Relaxed structures: La3CSb

In La3CSb, a fraction x of the Sb atoms was replaced by Bi. Every composition used one cell of 10 atoms with 2 of these sites, and the atoms and the lattice relaxed.

La3CSb (Pm-3m), relaxed in PBEsol (our DFT code):
{"group": "Pm-3m", "cell": {"a": 5.114}, "sites": [["C", "1b", 0.5, 0.5, 0.5], ["La", "3c", 0, 0.5, 0.5], ["Sb", "1a", 0, 0, 0]]}

La3CSb (Pm-3m), relaxed in SOGGA (VASP):
{"group": "Pm-3m", "cell": {"a": 5.094}, "sites": [["C", "1b", 0.5, 0.5, 0.5], ["La", "3c", 0, 0.5, 0.5], ["Sb", "1a", 0, 0, 0]]}

La3CSb (Pm-3m), relaxed in r2SCAN-L (VASP):
{"group": "Pm-3m", "cell": {"a": 5.178}, "sites": [["C", "1b", 0.5, 0.5, 0.5], ["La", "3c", 0, 0.5, 0.5], ["Sb", "1a", 0, 0, 0]]}

La3CSb (Pm-3m), relaxed in r2SCAN+SOC (our DFT code):
{"group": "Pm-3m", "cell": {"a": 5.189}, "sites": [["C", "1b", 0.5, 0.5, 0.5], ["La", "3c", 0, 0.5, 0.5], ["Sb", "1a", 0, 0, 0]]}

La3CSb (Pm-3m), relaxed in HSE06 (our DFT code):
{"group": "Pm-3m", "cell": {"a": 5.179}, "sites": [["C", "1b", 0.5, 0.5, 0.5], ["La", "3c", 0, 0.5, 0.5], ["Sb", "1a", 0, 0, 0]]}

La6C2BiSb (Fm-3m), relaxed in PBEsol (our DFT code):
{"group": "Fm-3m", "cell": {"a": 10.267}, "sites": [["Bi", "4a", 0, 0, 0], ["C", "8c", 0.25, 0.25, 0.25], ["La", "24d", 0, 0.25, 0.25], ["Sb", "4b", 0, 0, 0.5]]}

La6C2BiSb (Fm-3m), relaxed in SOGGA (VASP):
{"group": "Fm-3m", "cell": {"a": 10.225}, "sites": [["Bi", "4a", 0, 0, 0], ["C", "8c", 0.25, 0.25, 0.25], ["La", "24d", 0, 0.25, 0.25], ["Sb", "4b", 0, 0, 0.5]]}

La6C2BiSb (Fm-3m), relaxed in r2SCAN+SOC (our DFT code):
{"group": "Fm-3m", "cell": {"a": 10.414}, "sites": [["Bi", "4a", 0, 0, 0], ["C", "8c", 0.25, 0.25, 0.25], ["La", "24d", 0, 0.25, 0.25], ["Sb", "4b", 0, 0, 0.5]]}

La6C2BiSb (Fm-3m), relaxed in HSE06 (our DFT code):
{"group": "Fm-3m", "cell": {"a": 10.395}, "sites": [["Bi", "4a", 0, 0, 0], ["C", "8c", 0.25, 0.25, 0.25], ["La", "24d", 0, 0.25, 0.25], ["Sb", "4b", 0, 0, 0.5]]}

La3CBi (Pm-3m), relaxed in r2SCAN (our DFT code):
{"group": "Pm-3m", "cell": {"a": 5.225}, "sites": [["Bi", "1a", 0, 0, 0], ["C", "1b", 0.5, 0.5, 0.5], ["La", "3c", 0, 0.5, 0.5]]}

La3CBi (Pm-3m), relaxed in PBEsol (our DFT code):
{"group": "Pm-3m", "cell": {"a": 5.152}, "sites": [["Bi", "1a", 0, 0, 0], ["C", "1b", 0.5, 0.5, 0.5], ["La", "3c", 0, 0.5, 0.5]]}

La3CBi (Pm-3m), relaxed in SOGGA (VASP):
{"group": "Pm-3m", "cell": {"a": 5.131}, "sites": [["Bi", "1a", 0, 0, 0], ["C", "1b", 0.5, 0.5, 0.5], ["La", "3c", 0, 0.5, 0.5]]}

La3CBi (Pm-3m), relaxed in r2SCAN+SOC (our DFT code):
{"group": "Pm-3m", "cell": {"a": 5.226}, "sites": [["Bi", "1a", 0, 0, 0], ["C", "1b", 0.5, 0.5, 0.5], ["La", "3c", 0, 0.5, 0.5]]}

La3CBi (Pm-3m), relaxed in HSE06 (our DFT code):
{"group": "Pm-3m", "cell": {"a": 5.217}, "sites": [["Bi", "1a", 0, 0, 0], ["C", "1b", 0.5, 0.5, 0.5], ["La", "3c", 0, 0.5, 0.5]]}
